Orthorhombic TlBiMo2O6 from first principles

The starting structure is that of PbVO3 (P4mm), with Pb replaced by equal parts of Tl and Bi and V replaced by Mo in one ordered arrangement.

Method
VASP relaxed the cell in r2SCAN+rVV10, with PBE PAW potentials (O, Mo_sv, Tl_d, Bi_d), a 520 eV cutoff, Gaussian smearing of 0.1 eV. A copy was also relaxed with rev-vdW-DF2 (VASP).

Computing times, on virtual CPUs of a shared Intel Xeon server
Method | k-points | One run
r2SCAN+rVV10 (VASP) | 7×4×8 | 3.3 min on 4 CPUs
rev-vdW-DF2 (VASP) | 7×4×8 | 3.2 min on 2 CPUs
One run is the wall time to compute the 10-atom cell from scratch, at fixed geometry with those k-points, plus any analysis of its bands, orbitals and charges, which differs between methods.

A machine-learned potential finds that this structure, once disturbed, distorts and gains at least 5 meV per atom. The density of states is a broadened average over interpolated bands, and can be 20% or more from the value at the Fermi level itself.

Structure
data_TlBiMo2O6
_symmetry_space_group_name_H-M 'Pmm2'
_symmetry_Int_Tables_number 25
_cell_length_a 4.142
_cell_length_b 8.051
_cell_length_c 3.909
_cell_angle_alpha 90
_cell_angle_beta 90
_cell_angle_gamma 90
loop_
_atom_site_label
_atom_site_fract_x
_atom_site_fract_y
_atom_site_fract_z
O1 0 0.2502 0.8579
O2 0.5 0.2194 0.3446
O3 0 0 0.3029
O4 0 0.5 0.3626
Mo1 0 0.2619 0.3637
Tl1 0.5 0.5 0.858
Bi1 0.5 0 0.0008

Properties
Property | Method and value
Formation energy (eV/atom) | r2SCAN+rVV10 gives −1.669, rev-vdW-DF2 gives −1.647
Volume per atom (Å³) | r2SCAN+rVV10 gives 13.03, rev-vdW-DF2 gives 13.14
Density of states at E_F (states/eV per atom) | r2SCAN+rVV10 gives 0.26, rev-vdW-DF2 gives 0.33

It has no band gap in r2SCAN+rVV10, and the states at the Fermi level are mainly Mo d.